Relaxed structures: H2CoSeO5

Biaxial strain was applied to H2CoSeO5 in the (001) plane. Positive strain is tensile. Indices refer to the conventional cell of the ordered crystal (C2/c). The atoms and the rest of the lattice relaxed, so that the only stress is the imposed one.

H2CoSeO5 (C2/c), spin-polarized, relaxed in PBE (VASP):
{"group": "C2/c", "cell": {"a": 7.086, "b": 8.167, "c": 7.659, "beta": 115.35}, "sites": [["Co", "4d", 0.25, 0.25, 0.5], ["H", "8f", 0.0814, 0.0493, 0.202], ["O", "4e", 0, 0.1218, 0.25], ["O", "8f", 0.0154, 0.303, 0.5767], ["O", "8f", 0.2193, 0.4628, 0.3501], ["Se", "4e", 0, 0.42, 0.75]]}

H2CoSeO5 (C2/c), -1% biaxial strain in the (001) plane, spin-polarized, relaxed in PBE (VASP):
{"group": "C2/c", "cell": {"a": 7.016, "b": 8.085, "c": 7.707, "beta": 115.28}, "sites": [["Co", "4d", 0.25, 0.25, 0.5], ["H", "8f", 0.0827, 0.0487, 0.2026], ["O", "4e", 0, 0.122, 0.25], ["O", "8f", 0.0129, 0.3022, 0.5758], ["O", "8f", 0.2209, 0.4624, 0.3489], ["Se", "4e", 0, 0.419, 0.75]]}

H2CoSeO5 (C2/c), -2% biaxial strain in the (001) plane, spin-polarized, relaxed in PBE (VASP):
{"group": "C2/c", "cell": {"a": 6.945, "b": 8.003, "c": 7.756, "beta": 115.22}, "sites": [["Co", "4c", 0.25, 0.25, 0], ["H", "8f", 0.084, 0.0482, 0.7031], ["O", "4e", 0, 0.1224, 0.75], ["O", "8f", 0.0104, 0.3013, 0.075], ["O", "8f", 0.2225, 0.462, 0.8477], ["Se", "4e", 0, 0.4179, 0.25]]}

H2CoSeO5 (C2/c), -3% biaxial strain in the (001) plane, spin-polarized, relaxed in PBE (VASP):
{"group": "C2/c", "cell": {"a": 6.874, "b": 7.922, "c": 7.808, "beta": 115.17}, "sites": [["Co", "4d", 0.25, 0.25, 0.5], ["H", "8f", 0.0852, 0.0479, 0.2036], ["O", "4e", 0, 0.123, 0.25], ["O", "8f", 0.0079, 0.3005, 0.5743], ["O", "8f", 0.2241, 0.4615, 0.3465], ["Se", "4e", 0, 0.4168, 0.75]]}

H2CoSeO5 (C2/c), -3% biaxial strain in the (001) plane, other dimensions held, spin-polarized, relaxed in PBE (VASP):
{"group": "C2/c", "cell": {"a": 6.874, "b": 7.922, "c": 7.618, "beta": 114.69}, "sites": [["Co", "4d", 0.25, 0.25, 0.5], ["H", "8f", 0.085, 0.048, 0.2017], ["O", "4e", 0, 0.1231, 0.25], ["O", "8f", 0.0044, 0.3, 0.5694], ["O", "8f", 0.2236, 0.4616, 0.3445], ["Se", "4e", 0, 0.4172, 0.75]]}
